Relaxed structures: TeI4

In TeI4, one Te atom in 6 was replaced by Se or Sb. All runs used one cell of 30 atoms, in which the atoms and the lattice relaxed.

Se substituting for Te in TeI4 (P-1), 1 in 6, relaxed in rVV10:
30
Lattice="-6.8593 8.4393 -1.8132 0.351 8.4352 7.215 6.4867 8.427 -5.3956" pbc="T T T"
Te -0.29 18.193 -5.4
I -1.903 11.607 -4.184
I -2.004 15.793 -4.138
I 1.557 9.525 -3.162
I 1.601 17.966 -3.051
I 1.627 13.638 -3.015
I 4.836 11.66 -2.338
Te -0.099 7.102 -1.849
Te -0.099 15.554 -1.762
I -5.068 7.336 -1.254
I -5.052 11.7 -1.24
I -1.832 5.172 -0.599
I -1.8 9.506 -0.551
I -1.836 13.589 -0.603
I -1.763 17.968 -0.431
I 1.804 7.365 0.533
I 1.819 11.674 0.541
I 1.732 15.85 0.592
I 1.705 20.05 0.61
I 4.991 13.622 1.25
I 5.043 17.959 1.264
Te 0.094 9.76 1.799
Se 0.071 18.246 1.81
I -4.859 13.601 2.414
I -1.626 11.696 3.037
I -1.585 15.836 3.018
I -1.613 7.336 3.057
I 1.972 9.522 4.16
I 1.995 13.601 4.163
Te 0.258 7.098 5.42

Sb substituting for Te in TeI4 (P-1), 1 in 6, relaxed in rVV10:
30
Lattice="-6.881 8.4848 -1.8164 0.3506 8.4767 7.2152 6.4852 8.4588 -5.3847" pbc="T T T"
Te -0.309 18.277 -5.377
I -2.059 11.75 -4.188
I -1.999 15.845 -4.136
I 1.587 13.687 -3.055
I 1.597 9.556 -3.042
I 1.58 18.064 -3.019
I 4.842 11.731 -2.344
Te -0.108 7.145 -1.833
Te -0.112 15.609 -1.754
I -5.081 7.41 -1.273
I -5.082 11.751 -1.241
I -1.848 5.207 -0.587
I -1.814 9.588 -0.561
I -1.828 18.022 -0.553
I -1.845 13.681 -0.544
I 1.769 7.368 0.548
I 1.799 11.745 0.567
I 1.774 15.817 0.568
I 1.84 20.229 0.613
I 5.063 13.654 1.272
I 5.034 18.013 1.295
Te 0.078 9.809 1.792
Sb 0.054 18.32 1.814
I -4.908 13.706 2.331
I -1.638 7.38 3.054
I -1.629 11.729 3.062
I -1.645 15.825 3.055
I 1.975 9.563 4.144
I 1.975 13.68 4.199
Te 0.26 7.142 5.405
